Relaxed structures: Hf2InC

In Hf2InC, one C atom in 8 was replaced by O, Si or P. All runs used one cell of 32 atoms, in which the atoms and the lattice relaxed.

Hf2InC (P63/mmc), relaxed in LDA (VASP):
{"group": "P6_3/mmc", "cell": {"a": 3.265, "c": 14.572}, "sites": [["C", "2a", 0, 0, 0], ["Hf", "4f", "1/3", "2/3", 0.5827], ["In", "2c", "1/3", "2/3", 0.25]]}

O substituting for C in Hf2InC (P63/mmc), 1 in 8, relaxed in r2SCAN (VASP):
{"group": "P-3m1", "cell": {"a": 6.614, "c": 14.679}, "sites": [["C", "1a", 0, 0, 0], ["C", "3e", 0, 0.5, 0], ["C", "3f", 0, 0.5, 0.5], ["Hf", "2d", "1/3", "2/3", 0.5834], ["Hf", "2d", "1/3", "2/3", 0.917], ["Hf", "6i", 0.1667, 0.3333, 0.0826], ["Hf", "6i", 0.1694, 0.3388, 0.4173], ["In", "2d", "1/3", "2/3", 0.2507], ["In", "6i", 0.1657, 0.3314, 0.7494], ["O", "1b", 0, 0, 0.5]]}

O substituting for C in Hf2InC (P63/mmc), 1 in 8, relaxed in LDA (VASP):
{"group": "P-3m1", "cell": {"a": 6.526, "c": 14.467}, "sites": [["C", "1a", 0, 0, 0], ["C", "3e", 0, 0.5, 0], ["C", "3f", 0, 0.5, 0.5], ["Hf", "2d", "1/3", "2/3", 0.5838], ["Hf", "2d", "1/3", "2/3", 0.9165], ["Hf", "6i", 0.1667, 0.3334, 0.0831], ["Hf", "6i", 0.1685, 0.337, 0.4172], ["In", "2d", "1/3", "2/3", 0.2511], ["In", "6i", 0.1657, 0.3315, 0.7495], ["O", "1b", 0, 0, 0.5]]}

Si substituting for C in Hf2InC (P63/mmc), 1 in 8, relaxed in r2SCAN (VASP):
{"group": "P-3m1", "cell": {"a": 6.71, "c": 14.823}, "sites": [["C", "1a", 0, 0, 0], ["C", "3e", 0, 0.5, 0], ["C", "3f", 0, 0.5, 0.5], ["Hf", "2d", "1/3", "2/3", 0.5818], ["Hf", "2d", "1/3", "2/3", 0.9192], ["Hf", "6i", 0.1662, 0.3323, 0.0814], ["Hf", "6i", 0.1795, 0.3591, 0.4128], ["In", "2d", "1/3", "2/3", 0.2433], ["In", "6i", 0.168, 0.336, 0.7511], ["Si", "1b", 0, 0, 0.5]]}

Si substituting for C in Hf2InC (P63/mmc), 1 in 8, relaxed in LDA (VASP):
{"group": "P-3m1", "cell": {"a": 6.619, "c": 14.604}, "sites": [["C", "1a", 0, 0, 0], ["C", "3e", 0, 0.5, 0], ["C", "3f", 0, 0.5, 0.5], ["Hf", "2d", "1/3", "2/3", 0.5821], ["Hf", "2d", "1/3", "2/3", 0.9186], ["Hf", "6i", 0.1661, 0.3323, 0.0818], ["Hf", "6i", 0.18, 0.36, 0.4119], ["In", "2d", "1/3", "2/3", 0.2427], ["In", "6i", 0.1676, 0.3352, 0.751], ["Si", "1b", 0, 0, 0.5]]}

P substituting for C in Hf2InC (P63/mmc), 1 in 8, relaxed in r2SCAN (VASP):
{"group": "P-3m1", "cell": {"a": 6.696, "c": 14.772}, "sites": [["C", "1a", 0, 0, 0], ["C", "3e", 0, 0.5, 0], ["C", "3f", 0, 0.5, 0.5], ["Hf", "2d", "1/3", "2/3", 0.5825], ["Hf", "2d", "1/3", "2/3", 0.9188], ["Hf", "6i", 0.1663, 0.3326, 0.0816], ["Hf", "6i", 0.1776, 0.3553, 0.4133], ["In", "2d", "1/3", "2/3", 0.2445], ["In", "6i", 0.1675, 0.335, 0.751], ["P", "1b", 0, 0, 0.5]]}

P substituting for C in Hf2InC (P63/mmc), 1 in 8, relaxed in LDA (VASP):
{"group": "P-3m1", "cell": {"a": 6.606, "c": 14.557}, "sites": [["C", "1a", 0, 0, 0], ["C", "3e", 0, 0.5, 0], ["C", "3f", 0, 0.5, 0.5], ["Hf", "2d", "1/3", "2/3", 0.5829], ["Hf", "2d", "1/3", "2/3", 0.9182], ["Hf", "6i", 0.1663, 0.3326, 0.0821], ["Hf", "6i", 0.1779, 0.3558, 0.4125], ["In", "2d", "1/3", "2/3", 0.2441], ["In", "6i", 0.1673, 0.3346, 0.7509], ["P", "1b", 0, 0, 0.5]]}
